Relaxed structures: HfZrTi2Si8

In HfZrTi2Si8, one Si atom in 16 (site 5 of 6) was replaced by As or Sb. All runs used one cell of 24 atoms, in which the atoms and the lattice relaxed.

As substituting for Si (site 5 of 6) in HfZrTi2Si8 (Cm), 1 in 16, relaxed in PBE (VASP):
24
Lattice="5.1277 5.133 -0.0003 -5.1299 5.1246 0 1.2835 -3.8451 7.1373" pbc="T T T"
Si 0.628 3.214 0.654
Si -1.916 5.756 0.654
Si 3.233 5.746 0.798
Si 0.612 8.364 0.798
Zr 0.66 0.661 1.521
Hf -1.923 3.205 1.525
Hf 3.185 3.189 1.512
Zr 0.639 5.769 1.518
Si -0.641 -0.642 3.628
Si 1.923 1.925 3.643
Si 4.488 1.921 3.639
Si 1.916 4.49 3.639
Si 1.935 -0.642 3.654
Si -3.204 1.923 3.655
Si -0.644 1.934 3.654
Si -0.644 4.485 3.657
Ti 0.646 -1.926 5.64
Ti -1.927 0.644 5.64
Ti 3.213 0.637 5.647
Ti 0.634 3.213 5.647
Si 0.64 0.641 6.186
Si -1.923 3.204 6.223
As 3.208 3.212 6.256
Si 0.641 5.771 6.255

Sb substituting for Si (site 5 of 6) in HfZrTi2Si8 (Cm), 1 in 16, relaxed in PBE (VASP):
24
Lattice="5.1601 5.1655 -0.0016 -5.1756 5.1703 0 1.2974 -3.8769 7.1792" pbc="T T T"
Si 0.63 3.24 0.649
Si -1.936 5.804 0.649
Si 3.264 5.766 0.89
Si 0.587 8.44 0.89
Zr 0.673 0.673 1.528
Hf -1.934 3.24 1.531
Hf 3.196 3.2 1.549
Zr 0.628 5.804 1.53
Si -0.632 -0.633 3.647
Si 1.956 -0.651 3.657
Si -3.227 1.945 3.658
Si 1.921 1.923 3.662
Si 4.53 1.914 3.655
Si -0.653 1.956 3.657
Si -0.659 4.516 3.656
Si 1.909 4.532 3.655
Ti 0.733 -1.946 5.646
Ti -1.947 0.731 5.646
Ti 3.241 0.557 5.661
Ti 0.553 3.242 5.661
Si 0.644 0.645 6.219
Sb 3.227 3.23 6.213
Si -1.943 3.231 6.277
Si 0.636 5.812 6.347
